Relaxed structures: PtPdNi2Si4

In PtPdNi2Si4, every Pd atom was replaced by Co, Ru or Ir. Each began in the structure of PtPdNi2Si4, and the atoms and the lattice relaxed within its symmetry.

PtIrNi2Si4 (Pm), relaxed in PBE (VASP):
{"group": "Pm", "cell": {"a": 5.307, "b": 3.462, "c": 5.958, "beta": 90.11}, "sites": [["Ir", "1b", 0.9974, 0.5, 0.802], ["Ni", "1a", 0.5037, 0, 0.3068], ["Ni", "1b", 0.4929, 0.5, 0.6932], ["Pt", "1a", 0.0015, 0, 0.1993], ["Si", "1a", 0.1907, 0, 0.5807], ["Si", "1a", 0.6734, 0, 0.913], ["Si", "1b", 0.334, 0.5, 0.0774], ["Si", "1b", 0.8064, 0.5, 0.4277]]}

PtCoNi2Si4 (Pm), held on the lattice of PtPdNi2Si4, relaxed in PBE (VASP):
{"group": "Pm", "cell": {"a": 5.404, "b": 3.448, "c": 5.907, "beta": 90.43}, "sites": [["Co", "1b", 0.9987, 0.5, 0.8004], ["Ni", "1a", 0.4993, 0, 0.3108], ["Ni", "1b", 0.4927, 0.5, 0.6948], ["Pt", "1a", 0.0005, 0, 0.1923], ["Si", "1a", 0.1812, 0, 0.5933], ["Si", "1a", 0.689, 0, 0.9009], ["Si", "1b", 0.3244, 0.5, 0.0691], ["Si", "1b", 0.8142, 0.5, 0.4384]]}
